Relaxed structures: MgB2H8

In MgB2H8, every B atom was replaced by Al, P, Ga or In. Each began in the structure of MgB2H8, and the atoms and the lattice relaxed within its symmetry.

MgB2H8 (P-3m1), unstable to distortion according to a learned potential, relaxed in rev-vdW-DF2 (VASP):
{"group": "P-3m1", "cell": {"a": 4.593, "c": 5.455}, "sites": [["B", "2d", "1/3", "2/3", 0.7143], ["H", "2d", "1/3", "2/3", 0.4945], ["H", "6i", 0.1874, 0.3748, 0.7897], ["Mg", "1a", 0, 0, 0]]}

MgAl2H8 (P-3m1), unstable to distortion according to a learned potential, relaxed in rev-vdW-DF2 (VASP):
{"group": "P-3m1", "cell": {"a": 5.228, "c": 5.793}, "sites": [["Al", "2d", "1/3", "2/3", 0.6982], ["H", "2d", "1/3", "2/3", 0.4209], ["H", "6i", 0.1675, 0.3349, 0.8051], ["Mg", "1a", 0, 0, 0]]}
